Relaxed structures: MgHfN2

Films of MgHfN2 with (10-10) faces were cut to different thicknesses. Each has the bulk's composition, and bare surfaces. Indices refer to the conventional cell of the ordered crystal (R-3m). On the cubic axes of the simpler crystal in which Mg and Hf aren't told apart, (10-10) is of the type {211}. The in-plane lattice was held at the bulk's, and all atoms relaxed.

MgHfN2 (R-3m), relaxed in PBEsol (VASP):
{"group": "R-3m", "cell": {"a": 3.166, "c": 15.269}, "sites": [["Hf", "3b", 0, 0, 0.5], ["Mg", "3a", 0, 0, 0], ["N", "6c", 0, 0, 0.2454]]}

The (10-10) surface of MgHfN2 (R-3m), 3.7 Å film, relaxed in PBEsol (VASP):
16
Lattice="3.1656 0 0 0 15.2691 0 0 0 15.7415" pbc="T T F"
Mg 1.583 5.078 6.181
Mg 1.583 1.054 6.282
N 1.583 3.05 6.377
N 0 6.257 6.783
N 0 12.402 6.798
N 0 0.688 7.463
Hf 1.583 11.468 7.604
Hf 0 2.909 7.773
Hf 1.583 7.271 7.968
Hf 0 13.981 8.138
N 1.583 9.491 8.278
N 1.583 13.047 8.943
N 1.583 3.922 8.958
N 0 7.129 9.364
Mg 0 9.125 9.459
Mg 0 5.102 9.56

The (10-10) surface of MgHfN2 (R-3m), 4.6 Å film, relaxed in PBEsol (VASP):
20
Lattice="3.1656 0 0 0 15.2691 0 0 0 16.6554" pbc="T T F"
Mg 1.583 6.001 5.96
N 1.583 1.036 6.646
Hf 0 2.267 6.822
N 1.583 3.955 6.93
N 0 6.928 6.939
N 1.583 9.787 7.443
Hf 1.583 11.792 7.363
N 0 12.976 7.713
Mg 0 5.157 7.886
Mg 1.583 0 8.328
Hf 1.583 7.635 8.328
Mg 0 10.112 8.769
N 0 2.293 8.943
N 1.583 5.482 9.212
Hf 1.583 3.477 9.293
N 0 8.341 9.716
N 1.583 11.314 9.725
Hf 0 13.003 9.834
N 1.583 14.233 10.01
Mg 1.583 9.268 10.695

The (10-10) surface of MgHfN2 (R-3m), 5.5 Å film, relaxed in PBEsol (VASP):
24
Lattice="3.1656 0 0 0 15.2691 0 0 0 17.5692" pbc="T T F"
N 1.583 9.359 6.632
N 1.583 1.291 6.711
Mg 1.583 5.19 6.798
Hf 1.583 12.728 6.89
N 0 6.381 7.274
Hf 0 2.246 7.441
Mg 0 10.19 7.506
N 0 13.797 7.45
Hf 1.583 7.801 7.794
N 1.583 3.788 8.267
Mg 1.583 15.255 8.384
N 1.583 11.599 8.465
N 0 8.759 9.104
Mg 0 5.104 9.185
N 0 1.302 9.302
Hf 0 12.558 9.775
Hf 1.583 2.844 10.128
N 1.583 6.562 10.119
Mg 1.583 10.169 10.063
N 1.583 13.978 10.295
Hf 0 7.631 10.679
Mg 0 15.169 10.771
N 0 3.799 10.858
N 0 11 10.938
